Monoclinic Nb2PAsS6 from first principles

Nb2PAsS6 was derived from V2PAsS6 (Cm; itself made from VPS3 by substitution) by replacing V by Nb.

Structure relaxed by PBE+D3(BJ) in the program GPAW.

Computing times, on virtual CPUs of a shared server
Method | k-points | One run
PBE+D3(BJ) (GPAW) | 7×7×6 | 2.8 min on 8 CPUs
One run is the wall time to compute the 10-atom cell from scratch, at fixed geometry with those k-points, plus any analysis of its bands, orbitals and charges, which differs between methods.

A machine-learned potential finds that this structure, once disturbed, distorts and gains at least 12 meV per atom. The density of states is a broadened average over interpolated bands, and can be 20% or more from the value at the Fermi level itself. The formation energy's elemental references include orthorhombic P and the S8 molecule.

data_Nb2PAsS6
_symmetry_space_group_name_H-M 'Cm'
_symmetry_Int_Tables_number 8
_cell_length_a 5.711
_cell_length_b 11.218
_cell_length_c 6.43
_cell_angle_alpha 90
_cell_angle_beta 108.01
_cell_angle_gamma 90
loop_
_atom_site_label
_atom_site_fract_x
_atom_site_fract_y
_atom_site_fract_z
P1 0.9597 0 0.8589
S1 0.261 0 0.7495
S2 0.6838 0 0.2109
S3 0.2461 0.3481 0.7287
S4 0.2636 0.199 0.253
Nb1 0.4904 0.1895 0.9791
As1 0.0954 0 0.259

Property | PBE+D3(BJ)
Formation energy (eV/atom) | −0.594
Volume per atom (Å³) | 19.59
Density of states at E_F (states/eV per atom) | 0.40

It has no band gap in PBE+D3(BJ), and the states at the Fermi level are mainly Nb d.